Relaxed structures: Y2PdGe

In Y2PdGe, every Pd atom was replaced by Co, Ni, Pt or Au. Each began in the structure of Y2PdGe, and the atoms and the lattice relaxed within its symmetry.

Y2PdGe (Amm2), relaxed in r2SCAN-L (VASP):
{"group": "Amm2", "cell": {"a": 4.303, "b": 3.917, "c": 10.843}, "sites": [["Ge", "2b", 0.5, 0, 0.5564], ["Pd", "2a", 0, 0, 0.721], ["Y", "2a", 0, 0, 0.0016], ["Y", "2b", 0.5, 0, 0.2784]]}

Y2PdGe (Amm2), relaxed in HSE06 (our DFT code):
{"group": "Amm2", "cell": {"a": 4.333, "b": 3.885, "c": 10.884}, "sites": [["Ge", "2b", 0.5, 0, 0.5587], ["Pd", "2a", 0, 0, 0.7177], ["Y", "2a", 0, 0, 0.0022], ["Y", "2b", 0.5, 0, 0.2789]]}

Y2CoGe (Amm2), relaxed in PBEsol (our DFT code):
{"group": "Amm2", "cell": {"a": 3.947, "b": 4.002, "c": 10.438}, "sites": [["Co", "2a", 0, 0, 0.2877], ["Ge", "2b", 0.5, 0, 0.4279], ["Y", "2a", 0, 0, 0.0044], ["Y", "2b", 0.5, 0, 0.7225]]}

Y2CoGe (Amm2), relaxed in HSE06 (our DFT code):
{"group": "Amm2", "cell": {"a": 3.751, "b": 4.168, "c": 10.943}, "sites": [["Co", "2a", 0, 0, 0.2813], ["Ge", "2b", 0.5, 0, 0.4247], ["Y", "2a", 0, 0, 0.0091], ["Y", "2b", 0.5, 0, 0.7275]]}

Y2NiGe (Amm2), relaxed in PBEsol (our DFT code):
{"group": "Amm2", "cell": {"a": 4.068, "b": 3.899, "c": 10.569}, "sites": [["Ge", "2b", 0.5, 0, 0.568], ["Ni", "2a", 0, 0, 0.7114], ["Y", "2a", 0, 0, 0.999], ["Y", "2b", 0.5, 0, 0.2791]]}

Y2NiGe (Amm2), relaxed in HSE06 (our DFT code):
{"group": "Amm2", "cell": {"a": 4.143, "b": 3.897, "c": 10.766}, "sites": [["Ge", "2b", 0.5, 0, 0.5671], ["Ni", "2a", 0, 0, 0.7106], ["Y", "2a", 0, 0, 0.0018], ["Y", "2b", 0.5, 0, 0.278]]}

Y2PtGe (Amm2), relaxed in PBEsol (our DFT code):
{"group": "Amm2", "cell": {"a": 4.216, "b": 3.889, "c": 10.716}, "sites": [["Ge", "2b", 0.5, 0, 0.5588], ["Pt", "2a", 0, 0, 0.7216], ["Y", "2a", 0, 0, 0.9986], ["Y", "2b", 0.5, 0, 0.2785]]}

Y2PtGe (Amm2), relaxed in HSE06 (our DFT code):
{"group": "Amm2", "cell": {"a": 4.269, "b": 3.903, "c": 10.864}, "sites": [["Ge", "2b", 0.5, 0, 0.5594], ["Pt", "2a", 0, 0, 0.7209], ["Y", "2a", 0, 0, 0.9993], ["Y", "2b", 0.5, 0, 0.278]]}

Y2AuGe (Amm2), relaxed in PBEsol (our DFT code):
{"group": "Amm2", "cell": {"a": 4.239, "b": 4.022, "c": 10.787}, "sites": [["Au", "2a", 0, 0, 0.7226], ["Ge", "2b", 0.5, 0, 0.5558], ["Y", "2a", 0, 0, 0.0003], ["Y", "2b", 0.5, 0, 0.2789]]}

Y2AuGe (Amm2), relaxed in r2SCAN-L (VASP):
{"group": "Amm2", "cell": {"a": 4.286, "b": 4.075, "c": 10.877}, "sites": [["Au", "2a", 0, 0, 0.7261], ["Ge", "2b", 0.5, 0, 0.5529], ["Y", "2a", 0, 0, 0.0014], ["Y", "2b", 0.5, 0, 0.2771]]}

Y2AuGe (Amm2), relaxed in HSE06 (our DFT code):
{"group": "Amm2", "cell": {"a": 4.272, "b": 4.097, "c": 10.878}, "sites": [["Au", "2a", 0, 0, 0.7219], ["Ge", "2b", 0.5, 0, 0.557], ["Y", "2a", 0, 0, 0.001], ["Y", "2b", 0.5, 0, 0.2777]]}

Y2AuGe (Amm2), held on the lattice of Y2PdGe, relaxed in r2SCAN (our DFT code):
{"group": "Amm2", "cell": {"a": 4.291, "b": 3.922, "c": 10.865}, "sites": [["Au", "2a", 0, 0, 0.7243], ["Ge", "2b", 0.5, 0, 0.5547], ["Y", "2a", 0, 0, 0.0002], ["Y", "2b", 0.5, 0, 0.2782]]}

Y2AuGe (Amm2), held on the lattice of Y2PdGe, relaxed in PBEsol (our DFT code):
{"group": "Amm2", "cell": {"a": 4.252, "b": 3.876, "c": 10.73}, "sites": [["Au", "2a", 0, 0, 0.7223], ["Ge", "2b", 0.5, 0, 0.5555], ["Y", "2a", 0, 0, 0.9993], ["Y", "2b", 0.5, 0, 0.2805]]}

Y2AuGe (Amm2), held on the lattice of Y2PdGe, relaxed in HSE06 (our DFT code):
{"group": "Amm2", "cell": {"a": 4.332, "b": 3.885, "c": 10.885}, "sites": [["Au", "2a", 0, 0, 0.7224], ["Ge", "2b", 0.5, 0, 0.5557], ["Y", "2a", 0, 0, 0.9999], ["Y", "2b", 0.5, 0, 0.2795]]}
